Ga4AlP2Bi3 (Cm)

Ga4AlP2Bi3 was modelled from Ga4AlP2Sb3 (Cm; itself made from GaSb by substitution) by replacing Sb by Bi.

Structure relaxed by r2SCAN in our DFT code. Relaxed separately: PBEsol (our DFT code) and the machine-learned potential PET-MAD-S 1.6.

Computing times, on virtual CPUs of a shared AMD EPYC server
Method | k-points | One run
r2SCAN (our DFT code) | 8×8×8 | 3 min on 2 CPUs
PBEsol (our DFT code) | 8×8×8 | 1.8 min on 2 CPUs
TPSS (VASP) | 8×8×8 | not given
HSE06 (our DFT code) | 8×8×8 | 97 s on 16 CPUs
HSE12s (our DFT code) | 8×8×8 | 2 min on 16 CPUs
PET-MAD-S 1.6 | n/a | under 1 s on 1 CPU
One run is the wall time to compute the 10-atom cell from scratch, at fixed geometry with those k-points, plus any analysis of its bands, orbitals and charges, which differs between methods.

The formation energy's elemental references include orthorhombic P. The density of states is a broadened average over interpolated bands, and can be 20% or more from the value at the Fermi level itself.

Property | r2SCAN | PBEsol | PET-MAD-S 1.6
Formation energy (eV/atom) | −0.168 | −0.077 | −0.160
Volume per atom (Å³) | 26.69 | 26.45 | 26.78
Bulk modulus (GPa) | n/a | n/a | 53
Density of states within 0.4 eV of E_F (states/eV per atom) | 0.04 | 0.08 | n/a

It has no band gap in r2SCAN. It has none in HSE12s either.

At 0 K, r2SCAN finds no imaginary vibration at the zone centre.

The crystal is monoclinic (Cm). Its primitive cell in extended XYZ format, in Å:
10
Lattice="0 -4.2266 0 -6.9669 2.1133 0.0087 -1.8889 2.1133 -9.0631" pbc="T T T"
Al -6.141 0 -3.856
P -3.815 0 -3.251
P -6.883 2.113 -4.885
Ga -0.128 0 0
Ga -3.321 -2.113 -2.07
Ga -2.327 0 -5.151
Ga -5.827 2.113 -7.02
Bi -0.667 -2.113 -1.555
Bi -3.137 -2.113 -6.608
Bi -6.336 0 -8.616